Tetragonal Rb2Mn6O7 from first principles

The starting structure is that of K2Zn6O7 (P42nm), with Zn replaced by Mn, and K replaced by Rb.

Method
VASP relaxed the atoms and the lattice in PBE+U, with PBE PAW potentials (O, Mn_pv, Rb_sv), a 520 eV cutoff, Gaussian smearing of 0.05 eV, U = 3.9 eV on Mn d and 2×2×6 k-points along the computed cell's own vectors. r2SCAN was run once at that geometry, with no U, from the same starting spins. The spins are collinear and spin–orbit coupling is left out, so no moment has an orbital part. An atom's moment is the part within a sphere round it, so the atoms' moments needn't add up to the cell's. In a test, such moments on V to Ni lay typically 0.2 to 0.4 μB from measured ordered moments. In a test, a search of spin orders like the one below ended with antiparallel spins for three in four known antiferromagnets, and with parallel ones for seven in eight ferromagnets.

Computing times, on virtual CPUs of a shared Intel Xeon server
Method | k-points | Work | Runs | Total CPU time
PBE+U (VASP) | 2×2×6 | 1 cell of 30 atoms, relaxed | 6 | 4.8 h
r2SCAN (VASP) | 2×2×6 | 1 cell of 30 atoms, fixed geometry | 1 | 76 min
A total includes any relaxation, mostly from another method's geometry, and further runs for band edges, spin states, other properties or references, whose cells and meshes can differ.

The PBE+U formation energy is against the pure elements, each relaxed by the same method but with no U on Mn. It includes the fitted corrections of Wang et al. (2021) that the Materials Project uses: −0.687 eV for each O and −1.668 eV for each Mn. In a test on known compounds, such values lay typically 0.05 eV per atom from measured enthalpies, and over 0.18 in one case of ten. It doesn't show whether the crystal is stable against other compounds.

Structure
The crystal is tetragonal (P42/mnm). Its 30-atom cell in JSON:
{"lattice_angstrom": [[11.2593, 0.0, 0.0], [0.0, 11.2593, 0.0], [0.0, 0.0, 3.6306]], "species": ["O", "O", "O", "O", "O", "O", "O", "O", "O", "O", "O", "O", "O", "O", "Mn", "Mn", "Mn", "Mn", "Mn", "Mn", "Mn", "Mn", "Mn", "Mn", "Mn", "Mn", "Rb", "Rb", "Rb", "Rb"], "fractional": [[0.0047, 0.3113, 0.5009], [0.1887, 0.5047, 0.0009], [0.3113, 0.0047, 0.5009], [0.8113, 0.4953, 0.0009], [0.6958, 0.3042, 0.5009], [0.5, 0.5, 0.0009], [0.1958, 0.1958, 0.0009], [0.3042, 0.6958, 0.5009], [0.8042, 0.8042, 0.0009], [0.9953, 0.6887, 0.5009], [0.4953, 0.8113, 0.0009], [0.0, 0.0, 0.5009], [0.6887, 0.9953, 0.5009], [0.5047, 0.1887, 0.0009], [0.5895, 0.1491, 0.5009], [0.0895, 0.3509, 0.0009], [0.8741, 0.8741, 0.5009], [0.1491, 0.5895, 0.5009], [0.6259, 0.3741, 0.0009], [0.9105, 0.6491, 0.0009], [0.1259, 0.1259, 0.5009], [0.3509, 0.0895, 0.0009], [0.3741, 0.6259, 0.0009], [0.4105, 0.8509, 0.5009], [0.6491, 0.9105, 0.0009], [0.8509, 0.4105, 0.5009], [0.3612, 0.3612, 0.5009], [0.8612, 0.1388, 0.0009], [0.6388, 0.6388, 0.5009], [0.1388, 0.8612, 0.0009]]}

Spin moments in μB, in the same order of atoms:
PBE+U: 0.00 0.00 0.00 0.00 0.02 −0.06 −0.02 0.02 −0.02 0.00 0.00 0.06 0.00 0.00 4.53 −4.53 4.57 4.53 −4.57 −4.53 4.57 −4.53 −4.57 4.53 −4.53 4.53 0.00 0.00 0.00 0.00
r2SCAN: −0.01 0.01 −0.01 0.01 0.02 −0.12 −0.02 0.02 −0.02 −0.01 0.01 0.12 −0.01 0.01 4.40 −4.40 4.46 4.40 −4.46 −4.40 4.46 −4.40 −4.46 4.40 −4.40 4.40 0.00 0.00 0.00 0.00

Results
Net spin moment of the 30-atom cell: PBE+U gives 0.00 μB, r2SCAN gives 0.00 μB
Formation energy: PBE+U gives −1.851 eV/atom
Volume: PBE+U gives 15.34 Å³ per atom

In PBE+U the state given has antiparallel spins that cancel, and a gap at the computed k-points. Its spins started with sizes of 5 μB on Mn. The crystal was first relaxed from a start with parallel spins, and two other patterns of signs were then tried at that geometry. The lower lay 75 meV per atom of Mn below the first state, so it was relaxed in its turn and is the one given. The first had parallel spins, with a net moment of 60.00 μB for this cell. An order that wasn't tried may lie lower. The relaxation kept the symmetry of the atoms and their starting spins. Any distortions of under 0.02 Å were then averaged out. The crystal started in the space group P42nm and ended in P42/mnm. That change may belong to this one state at 0 K, and need not be seen in a sample.